Relaxed structures: Y2GeSb

Films of Y2GeSb with (001) faces were cut to different thicknesses. Each has the bulk's composition, and bare surfaces. Indices refer to the conventional cell of the ordered crystal (Cmcm). The in-plane lattice was held at the bulk's, and all atoms relaxed.

Y2GeSb (Cmcm), relaxed in PBEsol:
{"group": "Cmcm", "cell": {"a": 4.335, "b": 22.885, "c": 4.09}, "sites": [["Ge", "4c", 0, 0.4586, 0.75], ["Sb", "4c", 0, 0.1897, 0.75], ["Y", "4c", 0, 0.0609, 0.75], ["Y", "4c", 0, 0.3229, 0.75]]}

Y2GeSb (Cmcm), relaxed in r2SCAN+SOC:
{"group": "Cmcm", "cell": {"a": 4.354, "b": 23.241, "c": 4.178}, "sites": [["Ge", "4c", 0, 0.4574, 0.75], ["Sb", "4c", 0, 0.1884, 0.75], ["Y", "4c", 0, 0.0602, 0.75], ["Y", "4c", 0, 0.3219, 0.75]]}

The (001) surface of Y2GeSb (Cmcm), 4.1 Å film, relaxed in r2SCAN:
8
Lattice="11.8241 0.0226 0 -0.8108 4.2805 0 0 0 15.046" pbc="T T F"
Sb 4.33 0.82 6.114
Y 1.263 0.239 6.471
Ge 10.453 1.98 6.676
Y 7.379 1.398 6.976
Y 3.635 2.905 8.07
Ge 0.56 2.323 8.37
Y 9.751 4.064 8.575
Sb 6.684 3.483 8.932

The (001) surface of Y2GeSb (Cmcm), 4.1 Å film, relaxed in PBEsol:
8
Lattice="11.6463 0 0 -0.8067 4.2591 0 0 0 15.046" pbc="T T F"
Sb 4.273 0.809 6.133
Y 1.258 0.238 6.476
Ge 10.273 1.946 6.704
Y 7.266 1.376 6.969
Y 3.574 2.883 8.077
Ge 0.567 2.313 8.342
Y 9.582 4.021 8.57
Sb 6.567 3.45 8.913

The (001) surface of Y2GeSb (Cmcm), 6.1 Å film, relaxed in r2SCAN:
12
Lattice="11.8241 0.0226 0 -0.8108 4.2805 0 0 0 17.092" pbc="T T F"
Sb 4.289 0.812 6.257
Y 1.302 0.247 6.444
Ge 10.76 2.038 6.501
Y 7.222 1.368 6.558
Ge 0.499 2.312 8.546
Y 3.643 2.907 8.546
Sb 6.69 3.484 8.546
Y 9.643 4.043 8.546
Y 7.222 1.368 10.534
Y 1.302 0.247 10.648
Ge 10.76 2.038 10.591
Sb 4.289 0.812 10.835

The (001) surface of Y2GeSb (Cmcm), 6.1 Å film, relaxed in PBEsol:
12
Lattice="11.6463 0 0 -0.8067 4.2591 0 0 0 17.092" pbc="T T F"
Sb 4.26 0.807 6.291
Y 1.282 0.243 6.477
Ge 10.54 1.996 6.517
Y 7.22 1.368 6.587
Ge 0.454 2.292 8.546
Y 3.546 2.878 8.546
Sb 6.52 3.441 8.546
Y 9.442 3.994 8.546
Y 7.22 1.368 10.505
Y 1.282 0.243 10.615
Ge 10.54 1.996 10.575
Sb 4.26 0.807 10.801

The (001) surface of Y2GeSb (Cmcm), 8.2 Å film, relaxed in r2SCAN:
16
Lattice="11.8241 0.0226 0 -0.8108 4.2805 0 0 0 19.1379" pbc="T T F"
Sb 4.369 0.827 6.074
Y 1.33 0.252 6.426
Ge 10.674 2.022 6.561
Y 7.279 1.379 6.69
Y 3.652 2.909 8.204
Ge 0.622 2.335 8.408
Y 9.658 4.046 8.542
Sb 6.712 3.488 8.649
Sb 4.301 0.815 10.489
Y 1.356 0.257 10.596
Ge 10.391 1.968 10.73
Y 7.362 1.394 10.934
Y 3.735 2.924 12.448
Ge 0.339 2.281 12.577
Y 9.684 4.051 12.712
Sb 6.645 3.476 13.064

The (001) surface of Y2GeSb (Cmcm), 8.2 Å film, relaxed in PBEsol:
16
Lattice="11.6463 0 0 -0.8067 4.2591 0 0 0 19.1379" pbc="T T F"
Sb 4.263 0.808 6.146
Y 1.273 0.241 6.5
Ge 10.464 1.982 6.59
Y 7.176 1.359 6.734
Y 3.555 2.879 8.257
Ge 0.509 2.302 8.491
Y 9.454 3.997 8.57
Sb 6.551 3.447 8.675
Sb 4.289 0.812 10.463
Y 1.386 0.262 10.568
Ge 10.331 1.957 10.647
Y 7.285 1.38 10.88
Y 3.664 2.9 12.404
Ge 0.375 2.277 12.548
Y 9.567 4.018 12.638
Sb 6.576 3.452 12.992

The (001) surface of Y2GeSb (Cmcm), 8.2 Å film, relaxed in r2SCAN+SOC:
16
Lattice="11.8226 0.0235 0 -0.8104 4.2783 0 0 0 19.1379" pbc="T T F"
Sb 4.368 0.827 6.075
Y 1.328 0.252 6.426
Ge 10.673 2.022 6.559
Y 7.28 1.379 6.69
Y 3.651 2.907 8.206
Ge 0.618 2.333 8.41
Y 9.655 4.045 8.542
Sb 6.711 3.487 8.649
Sb 4.301 0.815 10.489
Y 1.357 0.257 10.596
Ge 10.394 1.969 10.728
Y 7.361 1.394 10.932
Y 3.733 2.923 12.448
Ge 0.339 2.28 12.579
Y 9.684 4.05 12.712
Sb 6.645 3.474 13.063
